Relaxed structures: CrN

In CrN, every Cr atom was replaced by Zr or Ta. Each began in the structure of CrN, and the atoms and the lattice relaxed within its symmetry.

TaN (Fm-3m), held on the lattice of CrN, relaxed in PBE (VASP):
{"group": "Fm-3m", "cell": {"a": 4.15}, "sites": [["N", "4a", 0, 0, 0], ["Ta", "4b", 0, 0, 0.5]]}
